Relaxed structures: RbKAuAs

In RbKAuAs, every Rb atom was replaced by Na or Cs. Each began in the structure of RbKAuAs, and the atoms and the lattice relaxed within its symmetry.

RbKAuAs (Ama2), relaxed in HSE06 (our DFT code):
{"group": "Ama2", "cell": {"a": 6.47, "b": 7.687, "c": 10.296}, "sites": [["As", "4b", 0.25, 0.2519, 0.8305], ["Au", "4a", 0, 0, 0.3246], ["K", "4b", 0.25, 0.3482, 0.1561], ["Rb", "4b", 0.25, 0.3485, 0.499]]}

RbKAuAs (Ama2), relaxed in optB88-vdW (VASP):
{"group": "Ama2", "cell": {"a": 6.407, "b": 7.653, "c": 10.151}, "sites": [["As", "4b", 0.25, 0.2423, 0.8307], ["Au", "4a", 0, 0, 0.3239], ["K", "4b", 0.25, 0.3465, 0.1551], ["Rb", "4b", 0.25, 0.3463, 0.5005]]}

RbKAuAs (Ama2), relaxed in r2SCAN+SOC (our DFT code):
{"group": "Ama2", "cell": {"a": 6.386, "b": 7.654, "c": 10.219}, "sites": [["As", "4b", 0.25, 0.2496, 0.8305], ["Au", "4a", 0, 0, 0.3239], ["K", "4b", 0.25, 0.3456, 0.1571], ["Rb", "4b", 0.25, 0.3468, 0.4987]]}

RbKAuAs (Ama2), relaxed in SCAN+rVV10 (VASP):
{"group": "Ama2", "cell": {"a": 6.4, "b": 7.509, "c": 10.138}, "sites": [["As", "4b", 0.25, 0.2508, 0.8306], ["Au", "4a", 0, 0, 0.3237], ["K", "4b", 0.25, 0.3445, 0.157], ["Rb", "4b", 0.25, 0.3457, 0.4989]]}

RbKAuAs (Ama2), relaxed in HSEsol+SOC (our DFT code):
{"group": "Ama2", "cell": {"a": 6.254, "b": 7.638, "c": 10.156}, "sites": [["As", "4b", 0.25, 0.2491, 0.8304], ["Au", "4a", 0, 0, 0.3244], ["K", "4b", 0.25, 0.3482, 0.1566], ["Rb", "4b", 0.25, 0.3493, 0.4988]]}

NaKAuAs (Ama2), relaxed in PBEsol (our DFT code):
{"group": "Ama2", "cell": {"a": 5.995, "b": 7.319, "c": 9.41}, "sites": [["As", "4b", 0.25, 0.2291, 0.8193], ["Au", "4a", 0, 0, 0.3349], ["K", "4b", 0.25, 0.344, 0.152], ["Na", "4b", 0.25, 0.3477, 0.5041]]}

NaKAuAs (Ama2), relaxed in r2SCAN (our DFT code):
{"group": "Ama2", "cell": {"a": 6.086, "b": 7.357, "c": 9.429}, "sites": [["As", "4b", 0.25, 0.2309, 0.8189], ["Au", "4a", 0, 0, 0.3347], ["K", "4b", 0.25, 0.3436, 0.1529], ["Na", "4b", 0.25, 0.3471, 0.5038]]}

NaKAuAs (Ama2), relaxed in optB88-vdW (VASP):
{"group": "Ama2", "cell": {"a": 6.147, "b": 7.325, "c": 9.407}, "sites": [["As", "4b", 0.25, 0.2251, 0.8184], ["Au", "4a", 0, 0, 0.3354], ["K", "4b", 0.25, 0.3407, 0.1512], ["Na", "4b", 0.25, 0.3467, 0.5052]]}

NaKAuAs (Ama2), relaxed in r2SCAN+SOC (our DFT code):
{"group": "Ama2", "cell": {"a": 6.061, "b": 7.349, "c": 9.441}, "sites": [["As", "4b", 0.25, 0.2312, 0.8191], ["Au", "4a", 0, 0, 0.335], ["K", "4b", 0.25, 0.3436, 0.1527], ["Na", "4b", 0.25, 0.3461, 0.5034]]}

NaKAuAs (Ama2), relaxed in SCAN+rVV10 (VASP):
{"group": "Ama2", "cell": {"a": 6.098, "b": 7.182, "c": 9.385}, "sites": [["As", "4b", 0.25, 0.232, 0.8185], ["Au", "4a", 0, 0, 0.3358], ["K", "4b", 0.25, 0.3408, 0.152], ["Na", "4b", 0.25, 0.3415, 0.5039]]}

NaKAuAs (Ama2), relaxed in HSEsol+SOC (our DFT code):
{"group": "Ama2", "cell": {"a": 5.936, "b": 7.356, "c": 9.412}, "sites": [["As", "4b", 0.25, 0.2316, 0.8199], ["Au", "4a", 0, 0, 0.3339], ["K", "4b", 0.25, 0.3469, 0.1528], ["Na", "4b", 0.25, 0.3491, 0.5035]]}

CsKAuAs (Ama2), relaxed in PBEsol (our DFT code):
{"group": "Ama2", "cell": {"a": 6.433, "b": 7.704, "c": 10.446}, "sites": [["As", "4b", 0.25, 0.2543, 0.8345], ["Au", "4a", 0, 0, 0.3202], ["Cs", "4b", 0.25, 0.3469, 0.498], ["K", "4b", 0.25, 0.3423, 0.1575]]}

CsKAuAs (Ama2), relaxed in r2SCAN (our DFT code):
{"group": "Ama2", "cell": {"a": 6.614, "b": 7.733, "c": 10.575}, "sites": [["As", "4b", 0.25, 0.2583, 0.8343], ["Au", "4a", 0, 0, 0.3196], ["Cs", "4b", 0.25, 0.3448, 0.4975], ["K", "4b", 0.25, 0.3402, 0.1587]]}

CsKAuAs (Ama2), relaxed in optB88-vdW (VASP):
{"group": "Ama2", "cell": {"a": 6.606, "b": 7.724, "c": 10.495}, "sites": [["As", "4b", 0.25, 0.2513, 0.8347], ["Au", "4a", 0, 0, 0.3194], ["Cs", "4b", 0.25, 0.3444, 0.4993], ["K", "4b", 0.25, 0.3427, 0.1568]]}

CsKAuAs (Ama2), relaxed in r2SCAN+SOC (our DFT code):
{"group": "Ama2", "cell": {"a": 6.611, "b": 7.715, "c": 10.581}, "sites": [["As", "4b", 0.25, 0.2592, 0.8343], ["Au", "4a", 0, 0, 0.3195], ["Cs", "4b", 0.25, 0.3447, 0.4976], ["K", "4b", 0.25, 0.3398, 0.1588]]}

CsKAuAs (Ama2), relaxed in SCAN+rVV10 (VASP):
{"group": "Ama2", "cell": {"a": 6.609, "b": 7.576, "c": 10.504}, "sites": [["As", "4b", 0.25, 0.2605, 0.8345], ["Au", "4a", 0, 0, 0.3187], ["Cs", "4b", 0.25, 0.3435, 0.4978], ["K", "4b", 0.25, 0.3395, 0.1591]]}

CsKAuAs (Ama2), relaxed in HSEsol+SOC (our DFT code):
{"group": "Ama2", "cell": {"a": 6.437, "b": 7.711, "c": 10.468}, "sites": [["As", "4b", 0.25, 0.2575, 0.8341], ["Au", "4a", 0, 0, 0.3207], ["Cs", "4b", 0.25, 0.3483, 0.4975], ["K", "4b", 0.25, 0.3434, 0.1579]]}

CsKAuAs (Ama2), held on the lattice of RbKAuAs, relaxed in HSE06 (our DFT code):
{"group": "Ama2", "cell": {"a": 6.471, "b": 7.687, "c": 10.297}, "sites": [["As", "4b", 0.25, 0.2538, 0.8344], ["Au", "4a", 0, 0, 0.3214], ["Cs", "4b", 0.25, 0.3494, 0.4984], ["K", "4b", 0.25, 0.3491, 0.1561]]}

CsKAuAs (Ama2), held on the lattice of RbKAuAs, relaxed in PBEsol (our DFT code):
{"group": "Ama2", "cell": {"a": 6.278, "b": 7.623, "c": 10.146}, "sites": [["As", "4b", 0.25, 0.2482, 0.8346], ["Au", "4a", 0, 0, 0.3206], ["Cs", "4b", 0.25, 0.3493, 0.499], ["K", "4b", 0.25, 0.3475, 0.1561]]}

CsKAuAs (Ama2), held on the lattice of RbKAuAs, relaxed in r2SCAN (our DFT code):
{"group": "Ama2", "cell": {"a": 6.401, "b": 7.664, "c": 10.213}, "sites": [["As", "4b", 0.25, 0.2511, 0.8344], ["Au", "4a", 0, 0, 0.3205], ["Cs", "4b", 0.25, 0.3483, 0.4984], ["K", "4b", 0.25, 0.3468, 0.1569]]}

CsKAuAs (Ama2), held on the lattice of RbKAuAs, relaxed in optB88-vdW (VASP):
{"group": "Ama2", "cell": {"a": 6.407, "b": 7.654, "c": 10.151}, "sites": [["As", "4b", 0.25, 0.2447, 0.8347], ["Au", "4a", 0, 0, 0.3203], ["Cs", "4b", 0.25, 0.347, 0.5], ["K", "4b", 0.25, 0.3482, 0.1552]]}

CsKAuAs (Ama2), held on the lattice of RbKAuAs, relaxed in r2SCAN+SOC (our DFT code):
{"group": "Ama2", "cell": {"a": 6.386, "b": 7.654, "c": 10.219}, "sites": [["As", "4b", 0.25, 0.2518, 0.8344], ["Au", "4a", 0, 0, 0.3204], ["Cs", "4b", 0.25, 0.3484, 0.4985], ["K", "4b", 0.25, 0.3466, 0.1569]]}

CsKAuAs (Ama2), held on the lattice of RbKAuAs, relaxed in SCAN+rVV10 (VASP):
{"group": "Ama2", "cell": {"a": 6.401, "b": 7.508, "c": 10.138}, "sites": [["As", "4b", 0.25, 0.2531, 0.8347], ["Au", "4a", 0, 0, 0.3199], ["Cs", "4b", 0.25, 0.3469, 0.4985], ["K", "4b", 0.25, 0.3457, 0.1571]]}

CsKAuAs (Ama2), held on the lattice of RbKAuAs, relaxed in HSEsol+SOC (our DFT code):
{"group": "Ama2", "cell": {"a": 6.254, "b": 7.638, "c": 10.155}, "sites": [["As", "4b", 0.25, 0.251, 0.8341], ["Au", "4a", 0, 0, 0.3211], ["Cs", "4b", 0.25, 0.3509, 0.4985], ["K", "4b", 0.25, 0.3487, 0.1565]]}
